Relaxed structures: MgTl

Biaxial strain was applied to MgTl in the (001) plane. Positive strain is tensile. The atoms and the rest of the lattice relaxed, so that the only stress is the imposed one.

MgTl (Pm-3m), relaxed in AM05 (Quantum ESPRESSO):
{"group": "Pm-3m", "cell": {"a": 3.623}, "sites": [["Mg", "1a", 0, 0, 0], ["Tl", "1b", 0.5, 0.5, 0.5]]}

MgTl (Pm-3m), -0.75% biaxial strain in the (001) plane, relaxed in PBEsol (VASP):
{"group": "P4/mmm", "cell": {"a": 3.589, "c": 3.646}, "sites": [["Mg", "1a", 0, 0, 0], ["Tl", "1d", 0.5, 0.5, 0.5]]}

MgTl (Pm-3m), +0.75% biaxial strain in the (001) plane, relaxed in PBEsol (VASP):
{"group": "P4/mmm", "cell": {"a": 3.643, "c": 3.596}, "sites": [["Mg", "1a", 0, 0, 0], ["Tl", "1d", 0.5, 0.5, 0.5]]}

MgTl (Pm-3m), +1.5% biaxial strain in the (001) plane, relaxed in PBEsol (VASP):
{"group": "P4/mmm", "cell": {"a": 3.671, "c": 3.562}, "sites": [["Mg", "1a", 0, 0, 0], ["Tl", "1d", 0.5, 0.5, 0.5]]}

MgTl (Pm-3m), +1.5% biaxial strain in the (001) plane, relaxed in AM05 (Quantum ESPRESSO):
{"group": "P4/mmm", "cell": {"a": 3.678, "c": 3.568}, "sites": [["Mg", "1a", 0, 0, 0], ["Tl", "1d", 0.5, 0.5, 0.5]]}

MgTl (Pm-3m), +1.5% biaxial strain in the (001) plane, relaxed in r2SCAN (VASP):
{"group": "P4/mmm", "cell": {"a": 3.682, "c": 3.573}, "sites": [["Mg", "1a", 0, 0, 0], ["Tl", "1d", 0.5, 0.5, 0.5]]}

MgTl (Pm-3m), +1.5% biaxial strain in the (001) plane, other dimensions held, relaxed in PBEsol (VASP):
{"group": "P4/mmm", "cell": {"a": 3.671, "c": 3.616}, "sites": [["Mg", "1a", 0, 0, 0], ["Tl", "1d", 0.5, 0.5, 0.5]]}
